Relaxed structures: Pb4SSe3

In Pb4SSe3, one Se atom in 12 (site 1 of 2) was replaced by As, Sb or Bi. All runs used one cell of 32 atoms, in which the atoms and the lattice relaxed.

Pb4SSe3 (R-3m), relaxed in SCAN (VASP):
{"group": "R-3m", "cell": {"a": 4.316, "c": 42.312}, "sites": [["Pb", "6c", 0, 0, 0.1273], ["Pb", "6c", 0, 0, 0.3758], ["S", "3b", 0, 0, 0.5], ["Se", "3a", 0, 0, 0], ["Se", "6c", 0, 0, 0.2485]]}

Pb4SSe3 (R-3m), relaxed in LDA (CP2K):
{"group": "R-3m", "cell": {"a": 4.207, "c": 41.287}, "sites": [["Pb", "6c", 0, 0, 0.1273], ["Pb", "6c", 0, 0, 0.3758], ["S", "3b", 0, 0, 0.5], ["Se", "3a", 0, 0, 0], ["Se", "6c", 0, 0, 0.2485]]}

As substituting for Se (site 1 of 2) in Pb4SSe3 (R-3m), 1 in 12, relaxed in PBEsol (VASP):
{"group": "R3m", "cell": {"a": 8.515, "c": 41.95}, "sites": [["As", "3a", 0, 0, 0.2486], ["Pb", "3a", 0, 0, 0.1274], ["Pb", "3a", 0, 0, 0.3758], ["Pb", "3a", 0, 0, 0.6245], ["Pb", "3a", 0, 0, 0.8724], ["Pb", "9b", 0.002, 0.501, 0.1278], ["Pb", "9b", 0.0076, 0.5038, 0.8739], ["Pb", "9b", 0.1675, 0.335, 0.7087], ["Pb", "9b", 0.1702, 0.3403, 0.9563], ["S", "3a", 0, 0, 0.4994], ["S", "9b", 0.0005, 0.5003, 0.5], ["Se", "3a", 0, 0, 0.0004], ["Se", "3a", 0, 0, 0.7515], ["Se", "9b", 0.0001, 0.5, 0.2484], ["Se", "9b", 0.1667, 0.3334, 0.0849], ["Se", "9b", 0.1669, 0.3337, 0.3334]]}

As substituting for Se (site 1 of 2) in Pb4SSe3 (R-3m), 1 in 12, relaxed in LDA (CP2K):
{"group": "R3m", "cell": {"a": 8.381, "c": 41.269}, "sites": [["As", "3a", 0, 0, 0.7514], ["Pb", "3a", 0, 0, 0.1275], ["Pb", "3a", 0, 0, 0.3755], ["Pb", "3a", 0, 0, 0.6242], ["Pb", "3a", 0, 0, 0.8727], ["Pb", "9b", 0.0017, 0.5008, 0.6247], ["Pb", "9b", 0.0074, 0.5037, 0.3772], ["Pb", "9b", 0.1678, 0.3357, 0.2056], ["Pb", "9b", 0.1709, 0.3417, 0.4594], ["S", "3a", 0, 0, 0.5006], ["S", "9b", 0.1668, 0.3337, 0.8333], ["Se", "3a", 0, 0, 0.2485], ["Se", "3a", 0, 0, 0.9996], ["Se", "9b", 0.0001, 0.5001, 0.7515], ["Se", "9b", 0.0002, 0.5001, 0.2484], ["Se", "9b", 0.0006, 0.5003, 0.9999]]}

Sb substituting for Se (site 1 of 2) in Pb4SSe3 (R-3m), 1 in 12, relaxed in PBEsol (VASP):
{"group": "R3m", "cell": {"a": 8.548, "c": 42.098}, "sites": [["Pb", "3a", 0, 0, 0.1278], ["Pb", "3a", 0, 0, 0.3758], ["Pb", "3a", 0, 0, 0.6245], ["Pb", "3a", 0, 0, 0.8727], ["Pb", "9b", 0.0021, 0.501, 0.1275], ["Pb", "9b", 0.1668, 0.3336, 0.206], ["Pb", "9b", 0.1669, 0.3337, 0.9574], ["Pb", "9b", 0.1683, 0.3366, 0.709], ["S", "3a", 0, 0, 0.5024], ["S", "9b", 0.1677, 0.3354, 0.8336], ["Sb", "3a", 0, 0, 0.7513], ["Se", "3a", 0, 0, 0.2485], ["Se", "3a", 0, 0, 0.9976], ["Se", "9b", 0.0008, 0.5004, 0.9998], ["Se", "9b", 0.1668, 0.3337, 0.5817], ["Se", "9b", 0.1669, 0.3339, 0.085]]}

Sb substituting for Se (site 1 of 2) in Pb4SSe3 (R-3m), 1 in 12, relaxed in LDA (CP2K):
{"group": "R3m", "cell": {"a": 8.413, "c": 41.411}, "sites": [["Pb", "3a", 0, 0, 0.1274], ["Pb", "3a", 0, 0, 0.3757], ["Pb", "3a", 0, 0, 0.6244], ["Pb", "3a", 0, 0, 0.8725], ["Pb", "9b", 0.0001, 0.5001, 0.3758], ["Pb", "9b", 0.0004, 0.5002, 0.1272], ["Pb", "9b", 0.0025, 0.5012, 0.6242], ["Pb", "9b", 0.1674, 0.3348, 0.2059], ["S", "3a", 0, 0, 0.4976], ["S", "9b", 0.0015, 0.5008, 0.4998], ["Sb", "3a", 0, 0, 0.2487], ["Se", "3a", 0, 0, 0.0025], ["Se", "3a", 0, 0, 0.7516], ["Se", "9b", 0.0002, 0.5001, 0.2484], ["Se", "9b", 0.1667, 0.3334, 0.085], ["Se", "9b", 0.1673, 0.3346, 0.3336]]}

Bi substituting for Se (site 1 of 2) in Pb4SSe3 (R-3m), 1 in 12, relaxed in PBEsol (VASP):
{"group": "R3m", "cell": {"a": 8.566, "c": 42.127}, "sites": [["Bi", "3a", 0, 0, 0.7512], ["Pb", "3a", 0, 0, 0.1276], ["Pb", "3a", 0, 0, 0.3757], ["Pb", "3a", 0, 0, 0.6243], ["Pb", "3a", 0, 0, 0.8725], ["Pb", "9b", 0.0005, 0.5003, 0.8728], ["Pb", "9b", 0.0058, 0.5029, 0.1281], ["Pb", "9b", 0.1674, 0.3347, 0.9573], ["Pb", "9b", 0.1704, 0.3408, 0.7085], ["S", "3a", 0, 0, 0.5027], ["S", "9b", 0.1679, 0.3357, 0.8338], ["Se", "3a", 0, 0, 0.2485], ["Se", "3a", 0, 0, 0.9971], ["Se", "9b", 0.0016, 0.5008, 0.9997], ["Se", "9b", 0.1667, 0.3334, 0.5817], ["Se", "9b", 0.1668, 0.3337, 0.085]]}

Bi substituting for Se (site 1 of 2) in Pb4SSe3 (R-3m), 1 in 12, relaxed in SCAN (VASP) (doubtful: the cells may differ in a second way, such as a distortion that only some of them made, so their differences needn't come from the stated change):
{"group": "R3m", "cell": {"a": 8.628, "c": 42.798}, "sites": [["Bi", "3a", 0, 0, 0.2496], ["Pb", "3a", 0, 0, 0.1249], ["Pb", "3a", 0, 0, 0.3733], ["Pb", "3a", 0, 0, 0.6228], ["Pb", "3a", 0, 0, 0.8706], ["Pb", "9b", 0.0017, 0.5008, 0.1257], ["Pb", "9b", 0.0022, 0.5011, 0.3746], ["Pb", "9b", 0.0095, 0.5048, 0.6229], ["Pb", "9b", 0.1668, 0.3336, 0.2039], ["S", "3a", 0, 0, 0.4989], ["S", "9b", 0.0029, 0.5014, 0.5016], ["Se", "3a", 0, 0, 0.0041], ["Se", "3a", 0, 0, 0.753], ["Se", "9b", 0, 0.5, 0.7533], ["Se", "9b", 0.001, 0.5005, 0.2501], ["Se", "9b", 0.1675, 0.335, 0.3355]]}

Bi substituting for Se (site 1 of 2) in Pb4SSe3 (R-3m), 1 in 12, relaxed in LDA (CP2K):
{"group": "R3m", "cell": {"a": 8.43, "c": 41.431}, "sites": [["Bi", "3a", 0, 0, 0.7513], ["Pb", "3a", 0, 0, 0.1276], ["Pb", "3a", 0, 0, 0.3759], ["Pb", "3a", 0, 0, 0.6245], ["Pb", "3a", 0, 0, 0.8727], ["Pb", "9b", 0.0003, 0.5002, 0.873], ["Pb", "9b", 0.0049, 0.5025, 0.128], ["Pb", "9b", 0.1671, 0.3343, 0.9574], ["Pb", "9b", 0.1697, 0.3395, 0.7086], ["S", "3a", 0, 0, 0.5026], ["S", "9b", 0.1681, 0.3362, 0.8336], ["Se", "3a", 0, 0, 0.2484], ["Se", "3a", 0, 0, 0.9971], ["Se", "9b", 0.0017, 0.5008, 0.9995], ["Se", "9b", 0.1668, 0.3336, 0.5816], ["Se", "9b", 0.1669, 0.3338, 0.0848]]}
